Relaxed structures: CoNi4Cu5

Films of CoNi4Cu5 with (100) faces were cut to different thicknesses. Each has the bulk's composition, and bare surfaces. Indices refer to the conventional cell of the ordered crystal (C2/m). The in-plane lattice was held at the bulk's, and all atoms relaxed.

The (100) surface of CoNi4Cu5 (C2/m), 6.2 Å film, spin-polarized, relaxed in r2SCAN:
10
Lattice="3.5606 0 0 0 4.9857 0 0 0 17.9995" pbc="T T F"
Cu 1.78 3.728 6.551
Ni 1.78 1.271 6.676
Ni 0 2.477 7.745
Cu 0 4.968 7.695
Co 1.78 1.328 9
Cu 1.78 3.821 9
Ni 0 0.179 10.254
Cu 0 2.674 10.305
Ni 1.78 1.386 11.324
Cu 1.78 3.914 11.449

The (100) surface of CoNi4Cu5 (C2/m), 6.2 Å film, spin-polarized, relaxed in PBEsol:
10
Lattice="3.5001 0 0 0 4.9857 0 0 0 17.9995" pbc="T T F"
Cu 1.75 3.771 6.541
Ni 1.75 1.316 6.671
Cu 0 0.032 7.713
Ni 0 2.514 7.754
Co 1.75 1.328 9
Cu 1.75 3.821 9
Ni 0 0.143 10.245
Cu 0 2.624 10.287
Ni 1.75 1.34 11.329
Cu 1.75 3.871 11.459

The (100) surface of CoNi4Cu5 (C2/m), 12.4 Å film, spin-polarized, relaxed in r2SCAN:
20
Lattice="3.5606 0 0 0 4.9857 0 0 0 24.2006" pbc="T T F"
Cu 1.78 3.642 6.558
Ni 1.78 1.184 6.683
Ni 0 2.401 7.748
Cu 0 4.889 7.697
Co 1.78 1.265 9.001
Cu 1.78 3.758 9.007
Ni 0 0.125 10.216
Cu 0 2.598 10.267
Ni 1.78 1.373 11.458
Cu 1.78 3.862 11.499
Cu 0 0.122 12.702
Ni 0 2.611 12.743
Cu 1.78 1.386 13.933
Ni 1.78 3.86 13.984
Cu 0 0.226 15.193
Co 0 2.719 15.199
Ni 1.78 1.583 16.452
Cu 1.78 4.081 16.504
Ni 0 2.801 17.517
Cu 0 0.342 17.642

The (100) surface of CoNi4Cu5 (C2/m), 18.6 Å film, spin-polarized, relaxed in r2SCAN:
30
Lattice="3.5606 0 0 0 4.9857 0 0 0 30.4017" pbc="T T F"
Cu 1.78 3.567 6.555
Ni 1.78 1.109 6.683
Ni 0 2.325 7.745
Cu 0 4.812 7.693
Co 1.78 1.186 9.005
Cu 1.78 3.68 9.006
Ni 0 0.046 10.212
Cu 0 2.52 10.267
Ni 1.78 1.295 11.461
Cu 1.78 3.783 11.5
Cu 0 0.043 12.701
Ni 0 2.531 12.749
Cu 1.78 1.312 13.937
Ni 1.78 3.787 13.983
Cu 0 0.163 15.201
Co 0 2.656 15.201
Ni 1.78 1.526 16.418
Cu 1.78 4.001 16.464
Cu 0 0.283 17.701
Ni 0 2.781 17.653
Cu 1.78 1.529 18.901
Ni 1.78 4.017 18.941
Cu 0 2.792 20.135
Ni 0 0.28 20.19
Cu 1.78 1.633 21.395
Co 1.78 4.127 21.397
Cu 0 0.501 22.708
Ni 0 2.988 22.656
Ni 1.78 4.204 23.719
Cu 1.78 1.745 23.847

The (100) surface of CoNi4Cu5 (C2/m), 18.6 Å film, spin-polarized, relaxed in PBEsol:
30
Lattice="3.5001 0 0 0 4.9857 0 0 0 30.4017" pbc="T T F"
Cu 1.75 3.771 6.547
Ni 1.75 1.314 6.679
Cu 0 0.032 7.715
Ni 0 2.515 7.753
Co 1.75 1.327 9
Cu 1.75 3.823 9.004
Ni 0 0.158 10.216
Cu 0 2.617 10.253
Ni 1.75 1.378 11.454
Cu 1.75 3.865 11.498
Cu 0 0.118 12.703
Ni 0 2.604 12.75
Cu 1.75 1.367 13.949
Ni 1.75 3.828 13.981
Cu 0 0.163 15.201
Co 0 2.656 15.201
Ni 1.75 1.485 16.421
Cu 1.75 3.945 16.453
Cu 0 0.209 17.698
Ni 0 2.709 17.652
Cu 1.75 1.448 18.904
Ni 1.75 3.934 18.947
Cu 0 2.695 20.149
Ni 0 0.168 20.185
Cu 1.75 1.489 21.397
Co 1.75 3.986 21.402
Ni 0 2.797 22.649
Cu 0 0.294 22.687
Ni 1.75 3.999 23.723
Cu 1.75 1.542 23.855
